Relaxed structures: Sc6InN7

Hydrostatic pressure was applied to Sc6InN7. The atoms and the lattice relaxed at each pressure.

Sc6InN7 (R-3m), at 2 GPa, relaxed in PBEsol (VASP):
{"group": "R-3m", "cell": {"a": 3.178, "c": 54.172}, "sites": [["In", "3a", 0, 0, 0], ["N", "3b", 0, 0, 0.5], ["N", "6c", 0, 0, 0.072], ["N", "6c", 0, 0, 0.214], ["N", "6c", 0, 0, 0.3587], ["Sc", "6c", 0, 0, 0.143], ["Sc", "6c", 0, 0, 0.2852], ["Sc", "6c", 0, 0, 0.429]]}

Sc6InN7 (R-3m), at 4 GPa, relaxed in PBEsol (VASP):
{"group": "R-3m", "cell": {"a": 3.169, "c": 54.005}, "sites": [["In", "3a", 0, 0, 0], ["N", "3b", 0, 0, 0.5], ["N", "6c", 0, 0, 0.072], ["N", "6c", 0, 0, 0.214], ["N", "6c", 0, 0, 0.3587], ["Sc", "6c", 0, 0, 0.143], ["Sc", "6c", 0, 0, 0.2852], ["Sc", "6c", 0, 0, 0.429]]}

Sc6InN7 (R-3m), at 6 GPa, relaxed in PBEsol (VASP):
{"group": "R-3m", "cell": {"a": 3.16, "c": 53.843}, "sites": [["In", "3a", 0, 0, 0], ["N", "3b", 0, 0, 0.5], ["N", "6c", 0, 0, 0.072], ["N", "6c", 0, 0, 0.214], ["N", "6c", 0, 0, 0.3587], ["Sc", "6c", 0, 0, 0.143], ["Sc", "6c", 0, 0, 0.2852], ["Sc", "6c", 0, 0, 0.429]]}
